Orthorhombic ScTaV2Re2 from first principles

The starting structure is that of ZrMo2 (Fd-3m), with Zr replaced by equal parts of Sc and Ta and Mo replaced by equal parts of V and Re in one ordered arrangement.

GPAW relaxed the cell in PBEsol, with GPAW's PBE PAW data sets, plane waves to 500 eV, Gaussian smearing of 0.1 eV. A copy was also relaxed with the machine-learned potential MACE-MPA-0 and LDA (VASP).

Computing times, on virtual CPUs of a shared server
Method | k-points | One run
PBEsol (GPAW) | 9×9×9 | 4.2 min on 8 CPUs
LDA (VASP) | 9×9×9 | not given
r2SCAN (VASP) | 9×9×9 | not given
MACE-MPA-0 | n/a | under 1 s on 1 CPU
One run is the wall time to compute the 6-atom cell from scratch, at fixed geometry with those k-points, plus any analysis of its bands, orbitals and charges, which differs between methods.

The density of states is a broadened average over interpolated bands, and can be 20% or more from the value at the Fermi level itself. The k-mesh alone can make changes of about 3% in the density of states, so its trend here is hardly resolved.

The crystal is orthorhombic (Imm2). Its primitive cell in POSCAR format:
ScTaV2Re2
1.0
3.6057 2.5764 2.5437
3.6057 -2.5764 -2.5437
-3.6057 2.5764 -2.5437
Sc V Ta Re
1 2 1 2
Direct
0.5003 0.5003 0
0.125 0.3758 0.2508
0.125 0.8742 0.7492
0.7482 0.2482 0.5
0.1258 0.8757 0.2501
0.6256 0.8757 0.7499

Property | PBEsol | MACE-MPA-0 | LDA
Formation energy (eV/atom) | −0.275 | −0.202 | −0.280
Volume per atom (Å³) | 15.75 | 16.26 | 15.43
Bulk modulus (GPa) | n/a | 207 | n/a
Density of states at E_F (states/eV per atom) | 0.46 | n/a | 0.47

It has no band gap in PBEsol.

At 0 K, MACE-MPA-0 finds no imaginary vibration in a supercell of 48 atoms.